Relaxed structures: CoPd3

Biaxial strain was applied to CoPd3 in the (001) plane. Positive strain is tensile. The atoms and the rest of the lattice relaxed, so that the only stress is the imposed one.

CoPd3 (P4/mmm), spin-polarized, relaxed in SOGGA (VASP):
{"group": "P4/mmm", "cell": {"a": 2.684, "c": 7.479}, "sites": [["Co", "1a", 0, 0, 0], ["Pd", "1b", 0, 0, 0.5], ["Pd", "2h", 0.5, 0.5, 0.2314]]}

CoPd3 (P4/mmm), spin-polarized, relaxed in LDA (VASP):
{"group": "P4/mmm", "cell": {"a": 2.668, "c": 7.462}, "sites": [["Co", "1a", 0, 0, 0], ["Pd", "1b", 0, 0, 0.5], ["Pd", "2h", 0.5, 0.5, 0.2307]]}

CoPd3 (P4/mmm), spin-polarized, relaxed in HSE06 (our DFT code):
{"group": "P4/mmm", "cell": {"a": 2.758, "c": 7.655}, "sites": [["Co", "1a", 0, 0, 0], ["Pd", "1b", 0, 0, 0.5], ["Pd", "2h", 0.5, 0.5, 0.2338]]}

CoPd3 (P4/mmm), -2% biaxial strain in the (001) plane, spin-polarized, relaxed in PBEsol (our DFT code):
{"group": "P4/mmm", "cell": {"a": 2.643, "c": 7.704}, "sites": [["Co", "1a", 0, 0, 0], ["Pd", "1b", 0, 0, 0.5], ["Pd", "2h", 0.5, 0.5, 0.2316]]}

CoPd3 (P4/mmm), -2% biaxial strain in the (001) plane, spin-polarized, relaxed in SOGGA (VASP):
{"group": "P4/mmm", "cell": {"a": 2.631, "c": 7.67}, "sites": [["Co", "1a", 0, 0, 0], ["Pd", "1b", 0, 0, 0.5], ["Pd", "2h", 0.5, 0.5, 0.232]]}

CoPd3 (P4/mmm), -2% biaxial strain in the (001) plane, spin-polarized, relaxed in LDA (VASP):
{"group": "P4/mmm", "cell": {"a": 2.615, "c": 7.648}, "sites": [["Co", "1a", 0, 0, 0], ["Pd", "1b", 0, 0, 0.5], ["Pd", "2h", 0.5, 0.5, 0.2312]]}

CoPd3 (P4/mmm), -2% biaxial strain in the (001) plane, spin-polarized, relaxed in r2SCAN (VASP):
{"group": "P4/mmm", "cell": {"a": 2.66, "c": 7.866}, "sites": [["Co", "1a", 0, 0, 0], ["Pd", "1b", 0, 0, 0.5], ["Pd", "2h", 0.5, 0.5, 0.2321]]}

CoPd3 (P4/mmm), -2% biaxial strain in the (001) plane, spin-polarized, relaxed in HSE06 (our DFT code):
{"group": "P4/mmm", "cell": {"a": 2.702, "c": 7.843}, "sites": [["Co", "1a", 0, 0, 0], ["Pd", "1b", 0, 0, 0.5], ["Pd", "2h", 0.5, 0.5, 0.2345]]}

CoPd3 (P4/mmm), -1% biaxial strain in the (001) plane, spin-polarized, relaxed in PBEsol (our DFT code):
{"group": "P4/mmm", "cell": {"a": 2.67, "c": 7.61}, "sites": [["Co", "1a", 0, 0, 0], ["Pd", "1b", 0, 0, 0.5], ["Pd", "2h", 0.5, 0.5, 0.2313]]}

CoPd3 (P4/mmm), -1% biaxial strain in the (001) plane, spin-polarized, relaxed in SOGGA (VASP):
{"group": "P4/mmm", "cell": {"a": 2.657, "c": 7.577}, "sites": [["Co", "1a", 0, 0, 0], ["Pd", "1b", 0, 0, 0.5], ["Pd", "2h", 0.5, 0.5, 0.2317]]}

CoPd3 (P4/mmm), -1% biaxial strain in the (001) plane, spin-polarized, relaxed in LDA (VASP):
{"group": "P4/mmm", "cell": {"a": 2.641, "c": 7.556}, "sites": [["Co", "1a", 0, 0, 0], ["Pd", "1b", 0, 0, 0.5], ["Pd", "2h", 0.5, 0.5, 0.2309]]}

CoPd3 (P4/mmm), -1% biaxial strain in the (001) plane, spin-polarized, relaxed in r2SCAN (VASP):
{"group": "P4/mmm", "cell": {"a": 2.687, "c": 7.771}, "sites": [["Co", "1a", 0, 0, 0], ["Pd", "1b", 0, 0, 0.5], ["Pd", "2h", 0.5, 0.5, 0.2319]]}

CoPd3 (P4/mmm), -1% biaxial strain in the (001) plane, spin-polarized, relaxed in HSE06 (our DFT code):
{"group": "P4/mmm", "cell": {"a": 2.729, "c": 7.75}, "sites": [["Co", "1a", 0, 0, 0], ["Pd", "1b", 0, 0, 0.5], ["Pd", "2h", 0.5, 0.5, 0.2342]]}

CoPd3 (P4/mmm), +1% biaxial strain in the (001) plane, spin-polarized, relaxed in PBEsol (our DFT code):
{"group": "P4/mmm", "cell": {"a": 2.723, "c": 7.414}, "sites": [["Co", "1a", 0, 0, 0], ["Pd", "1b", 0, 0, 0.5], ["Pd", "2h", 0.5, 0.5, 0.2306]]}

CoPd3 (P4/mmm), +1% biaxial strain in the (001) plane, spin-polarized, relaxed in SOGGA (VASP):
{"group": "P4/mmm", "cell": {"a": 2.711, "c": 7.382}, "sites": [["Co", "1a", 0, 0, 0], ["Pd", "1b", 0, 0, 0.5], ["Pd", "2h", 0.5, 0.5, 0.231]]}

CoPd3 (P4/mmm), +1% biaxial strain in the (001) plane, spin-polarized, relaxed in LDA (VASP):
{"group": "P4/mmm", "cell": {"a": 2.695, "c": 7.364}, "sites": [["Co", "1a", 0, 0, 0], ["Pd", "1b", 0, 0, 0.5], ["Pd", "2h", 0.5, 0.5, 0.2303]]}

CoPd3 (P4/mmm), +1% biaxial strain in the (001) plane, spin-polarized, relaxed in r2SCAN (VASP):
{"group": "P4/mmm", "cell": {"a": 2.741, "c": 7.587}, "sites": [["Co", "1a", 0, 0, 0], ["Pd", "1b", 0, 0, 0.5], ["Pd", "2h", 0.5, 0.5, 0.2317]]}

CoPd3 (P4/mmm), +1% biaxial strain in the (001) plane, spin-polarized, relaxed in HSE06 (our DFT code):
{"group": "P4/mmm", "cell": {"a": 2.785, "c": 7.544}, "sites": [["Co", "1a", 0, 0, 0], ["Pd", "1b", 0, 0, 0.5], ["Pd", "2h", 0.5, 0.5, 0.2337]]}

CoPd3 (P4/mmm), +2% biaxial strain in the (001) plane, spin-polarized, relaxed in PBEsol (our DFT code):
{"group": "P4/mmm", "cell": {"a": 2.75, "c": 7.317}, "sites": [["Co", "1a", 0, 0, 0], ["Pd", "1b", 0, 0, 0.5], ["Pd", "2h", 0.5, 0.5, 0.2302]]}

CoPd3 (P4/mmm), +2% biaxial strain in the (001) plane, spin-polarized, relaxed in SOGGA (VASP):
{"group": "P4/mmm", "cell": {"a": 2.738, "c": 7.286}, "sites": [["Co", "1a", 0, 0, 0], ["Pd", "1b", 0, 0, 0.5], ["Pd", "2h", 0.5, 0.5, 0.2306]]}

CoPd3 (P4/mmm), +2% biaxial strain in the (001) plane, spin-polarized, relaxed in LDA (VASP):
{"group": "P4/mmm", "cell": {"a": 2.721, "c": 7.266}, "sites": [["Co", "1a", 0, 0, 0], ["Pd", "1b", 0, 0, 0.5], ["Pd", "2h", 0.5, 0.5, 0.23]]}

CoPd3 (P4/mmm), +2% biaxial strain in the (001) plane, spin-polarized, relaxed in r2SCAN (VASP):
{"group": "P4/mmm", "cell": {"a": 2.768, "c": 7.464}, "sites": [["Co", "1a", 0, 0, 0], ["Pd", "1b", 0, 0, 0.5], ["Pd", "2h", 0.5, 0.5, 0.2306]]}

CoPd3 (P4/mmm), +2% biaxial strain in the (001) plane, spin-polarized, relaxed in HSE06 (our DFT code):
{"group": "P4/mmm", "cell": {"a": 2.812, "c": 7.283}, "sites": [["Co", "1a", 0, 0, 0], ["Pd", "1b", 0, 0, 0.5], ["Pd", "2h", 0.5, 0.5, 0.2299]]}

CoPd3 (P4/mmm), +2% biaxial strain in the (001) plane, other dimensions held, spin-polarized, relaxed in PBEsol (our DFT code):
{"group": "P4/mmm", "cell": {"a": 2.75, "c": 7.512}, "sites": [["Co", "1a", 0, 0, 0], ["Pd", "1b", 0, 0, 0.5], ["Pd", "2h", 0.5, 0.5, 0.2301]]}

CoPd3 (P4/mmm), +2% biaxial strain in the (001) plane, other dimensions held, spin-polarized, relaxed in SOGGA (VASP):
{"group": "P4/mmm", "cell": {"a": 2.738, "c": 7.479}, "sites": [["Co", "1a", 0, 0, 0], ["Pd", "1b", 0, 0, 0.5], ["Pd", "2h", 0.5, 0.5, 0.2305]]}

CoPd3 (P4/mmm), +2% biaxial strain in the (001) plane, other dimensions held, spin-polarized, relaxed in LDA (VASP):
{"group": "P4/mmm", "cell": {"a": 2.721, "c": 7.461}, "sites": [["Co", "1a", 0, 0, 0], ["Pd", "1b", 0, 0, 0.5], ["Pd", "2h", 0.5, 0.5, 0.2298]]}

CoPd3 (P4/mmm), +2% biaxial strain in the (001) plane, other dimensions held, spin-polarized, relaxed in r2SCAN (VASP):
{"group": "P4/mmm", "cell": {"a": 2.768, "c": 7.676}, "sites": [["Co", "1a", 0, 0, 0], ["Pd", "1b", 0, 0, 0.5], ["Pd", "2h", 0.5, 0.5, 0.2301]]}

CoPd3 (P4/mmm), +2% biaxial strain in the (001) plane, other dimensions held, spin-polarized, relaxed in HSE06 (our DFT code):
{"group": "P4/mmm", "cell": {"a": 2.812, "c": 7.646}, "sites": [["Co", "1a", 0, 0, 0], ["Pd", "1b", 0, 0, 0.5], ["Pd", "2h", 0.5, 0.5, 0.2329]]}
